Crystal record: CaCdSi2O6 (C2/c)

CaCdSi2O6 was derived from CaZnSi2O6 (C2/c) by replacing Zn by Cd.

How was it computed?
LDA: plane-wave DFT (VASP), gave the structure
PBE0@PBE: hybrid DFT (GPAW), at the LDA geometry
SevenNet-0: machine-learned potential, relaxed for itself

Computing times, on virtual CPUs of a shared server
Method | k-points | One run
LDA (VASP) | 3×3×4 | not given
LAK (VASP) | 3×3×4 | not given
PBE0@PBE (GPAW) | 2×2×2 | 3 min on 4 CPUs
SevenNet-0 | n/a | 1 s on 1 CPU
One run is the wall time to compute the 20-atom cell from scratch, at fixed geometry with those k-points, plus any analysis of its bands, orbitals and charges, which differs between methods.

Where are the atoms?
data_CaCdSi2O6
_symmetry_space_group_name_H-M 'C2/c'
_symmetry_Int_Tables_number 15
_cell_length_a 9.981
_cell_length_b 9.297
_cell_length_c 5.211
_cell_angle_alpha 90
_cell_angle_beta 102.45
_cell_angle_gamma 90
loop_
_atom_site_label
_atom_site_fract_x
_atom_site_fract_y
_atom_site_fract_z
O1 0.1538 0.4687 0.0266
O2 0.3673 0.2348 0.3457
O3 0.1245 0.1002 0.1666
Si1 0.2895 0.0915 0.2345
Ca1 0 0.3041 0.25
Cd1 0 0.0942 0.75

Ca has 8 O at 2.26 to 2.82 Å; Cd has 6 O at 2.19 to 2.29 Å; Si has 4 O at 1.59 to 1.69 Å.

What is known of its stability?
At 0 K, LDA finds no imaginary vibration at the zone centre.

What does the calculation predict?
Property | Method and value
Band gap (eV) | LDA gives 3.60, PBE0@PBE gives 6.24
Formation energy (eV/atom) | LDA gives −2.910, SevenNet-0 gives −2.586
Volume per atom (Å³) | LDA gives 11.80, SevenNet-0 gives 12.69
Mean static permittivity | LDA gives 9.0
Bulk modulus (GPa) | LDA gives 116, SevenNet-0 gives 91
Harmonic-mean electron mass (m_e) | LDA gives 0.422

In LDA the gap is indirect; the valence edge is mainly O p; the conduction edge is mainly O s and Cd s.